Relaxed structures: TaNb2W4Mo

One point defect at a time was put into TaNb2W4Mo: Mo vacancy; W-on-Mo antisite. The perfect cell has 32 atoms. Its lattice was held, and the atoms relaxed.

TaNb2W4Mo (Pmmm), relaxed in r2SCAN+SOC:
{"group": "Pmmm", "cell": {"a": 4.528, "b": 4.545, "c": 6.413}, "sites": [["Mo", "1a", 0, 0, 0], ["Nb", "2s", 0.5, 0, 0.2463], ["Ta", "1h", 0.5, 0.5, 0.5], ["W", "1c", 0, 0, 0.5], ["W", "1f", 0.5, 0.5, 0], ["W", "2r", 0, 0.5, 0.2471]]}

A neutral Mo vacancy in TaNb2W4Mo (Pmmm), 32-atom cell, relaxed in r2SCAN:
{"group": "Immm", "cell": {"a": 9.054, "b": 9.089, "c": 12.83}, "sites": [["Mo", "2b", 0, 0.5, 0.5], ["Mo", "2c", 0, 0, 0.5], ["Mo", "2d", 0, 0.5, 0], ["Nb", "8m", 0.2431, 0, 0.1206], ["Nb", "8m", 0.2491, 0.5, 0.124], ["Ta", "8k", 0.25, 0.25, 0.25], ["W", "4i", 0, 0, 0.2506], ["W", "4j", 0, 0.5, 0.2506], ["W", "8l", 0, 0.2485, 0.122], ["W", "8l", 0, 0.252, 0.3761], ["W", "8n", 0.2497, 0.2515, 0]]}

A neutral Mo vacancy in TaNb2W4Mo (Pmmm), 32-atom cell, relaxed in PBEsol:
{"group": "Immm", "cell": {"a": 9.005, "b": 9.034, "c": 12.749}, "sites": [["Mo", "2b", 0, 0.5, 0.5], ["Mo", "2c", 0, 0, 0.5], ["Mo", "2d", 0, 0.5, 0], ["Nb", "8m", 0.2437, 0, 0.1208], ["Nb", "8m", 0.2491, 0.5, 0.1241], ["Ta", "8k", 0.25, 0.25, 0.25], ["W", "4i", 0, 0, 0.2506], ["W", "4j", 0, 0.5, 0.2504], ["W", "8l", 0, 0.2483, 0.1222], ["W", "8l", 0, 0.2517, 0.376], ["W", "8n", 0.2498, 0.2514, 0]]}

A neutral W-on-Mo antisite in TaNb2W4Mo (Pmmm), 32-atom cell, relaxed in r2SCAN:
{"group": "Immm", "cell": {"a": 9.054, "b": 9.089, "c": 12.83}, "sites": [["Mo", "2b", 0, 0.5, 0.5], ["Mo", "2c", 0, 0, 0.5], ["Mo", "2d", 0, 0.5, 0], ["Nb", "8m", 0.2492, 0.5, 0.3766], ["Nb", "8m", 0.2499, 0, 0.377], ["Ta", "8k", 0.25, 0.25, 0.25], ["W", "2a", 0, 0, 0], ["W", "4i", 0, 0, 0.2496], ["W", "4j", 0, 0.5, 0.2499], ["W", "8l", 0, 0.2497, 0.3764], ["W", "8l", 0, 0.25, 0.1237], ["W", "8n", 0.2498, 0.2496, 0]]}

A neutral W-on-Mo antisite in TaNb2W4Mo (Pmmm), 32-atom cell, relaxed in PBEsol:
{"group": "Immm", "cell": {"a": 9.005, "b": 9.034, "c": 12.749}, "sites": [["Mo", "2b", 0, 0.5, 0.5], ["Mo", "2c", 0, 0, 0.5], ["Mo", "2d", 0, 0.5, 0], ["Nb", "8m", 0.2492, 0.5, 0.3764], ["Nb", "8m", 0.2499, 0, 0.3768], ["Ta", "8k", 0.25, 0.25, 0.25], ["W", "2a", 0, 0, 0], ["W", "4i", 0, 0, 0.2497], ["W", "4j", 0, 0.5, 0.2499], ["W", "8l", 0, 0.2498, 0.3763], ["W", "8l", 0, 0.2501, 0.1238], ["W", "8n", 0.2499, 0.2497, 0]]}

A neutral W-on-Mo antisite in TaNb2W4Mo (Pmmm), 32-atom cell, relaxed in r2SCAN+SOC:
{"group": "Immm", "cell": {"a": 9.057, "b": 9.091, "c": 12.826}, "sites": [["Mo", "2b", 0, 0.5, 0.5], ["Mo", "2c", 0, 0, 0.5], ["Mo", "2d", 0, 0.5, 0], ["Nb", "8m", 0.2491, 0.5, 0.3765], ["Nb", "8m", 0.2499, 0, 0.377], ["Ta", "8k", 0.25, 0.25, 0.25], ["W", "2a", 0, 0, 0], ["W", "4i", 0, 0, 0.2495], ["W", "4j", 0, 0.5, 0.2499], ["W", "8l", 0, 0.2497, 0.3765], ["W", "8l", 0, 0.25, 0.1236], ["W", "8n", 0.2498, 0.2495, 0]]}
